Crystal record: IrRhPt10 (I4/mmm)

IrRhPt10 was built from RhPt5 (P4/mmm) by replacing 50% of the Rh by Ir in an ordered pattern.

Structure relaxed by r2SCAN in our DFT code. Relaxed separately: the hybrid HSE06 (our DFT code), PBEsol (our DFT code) and the machine-learned potential MACE-MPA-0.

Computing times, on virtual CPUs of a shared AMD EPYC server
Method | k-points | One run
r2SCAN (our DFT code) | 8×8×8 | 1.9 min on 1 CPU
r2SCAN (VASP) | 8×8×8 | not given
PBEsol (our DFT code) | 8×8×8 | 74 s on 1 CPU
r2SCAN+D3(BJ)-ATM+SOC (our DFT code) | 8×8×8 | 91 s on 4 CPUs
HSE06 (our DFT code) | 8×8×8 | 56 s on 16 CPUs
MACE-MPA-0 | n/a | under 1 s on 1 CPU
PBEsol+DMFT (w2dynamics) | 10×10×10 | not given
One run is the wall time to compute the 12-atom cell from scratch, at fixed geometry with those k-points, plus any analysis of its bands, orbitals and charges, which differs between methods. DMFT's k-points and times are for primitive cells, which can have fewer atoms, and one run covers its bands and all the iterations of its loop.

HSE06 tends to make a metal's bands too wide and its moments too large, so a GGA is often nearer to measurement. The density of states is a broadened average over interpolated bands, and can be 20% or more from the value at the Fermi level itself.

The crystal is tetragonal (I4/mmm). Its primitive cell in POSCAR format:
IrRhPt10
1.0
-2.7695 2.7695 0
-2.7695 -2.7695 0
2.7695 0 11.7842
Ir Rh Pt
1 1 10
Direct
0 0 0
0.5 0.5 0
0.25 0.75 0.5
0.75 0.25 0.5
0.1649 0.1649 0.3298
0.6652 0.6652 0.3304
0.3348 0.3348 0.6696
0.8351 0.8351 0.6702
0.0801 0.5801 0.1602
0.5801 0.0801 0.1602
0.4199 0.9199 0.8398
0.9199 0.4199 0.8398

At 0 K, r2SCAN finds no imaginary vibration at the zone centre.

Property | r2SCAN | HSE06 | PBEsol | MACE-MPA-0
Formation energy (eV/atom) | 0.008 | 0.006 | 0.006 | 0.006
Volume per atom (Å³) | 15.06 | 14.90 | 14.82 | 15.44
Bulk modulus (GPa) | n/a | n/a | 296 | 259
Density of states within 0.4 eV of E_F (states/eV per atom) | 1.43 | 1.11 | 1.46 | n/a
Shear modulus (GPa) | n/a | n/a | 88 | 66
Debye temperature from elasticity (K) | n/a | n/a | 280 | 245

It has no band gap in r2SCAN, and the states at the Fermi level are mainly Pt d. It has none in HSE06 either. Dynamical mean-field theory (PBEsol+DMFT in w2dynamics; U = 4.5 eV and J = 0.67 eV on Rh d) describes the paramagnet at 600 K. Such results depend on U and J. The paramagnet is a Fermi liquid. It has a mass enhancement of 1.0 and no large unscreened d moment.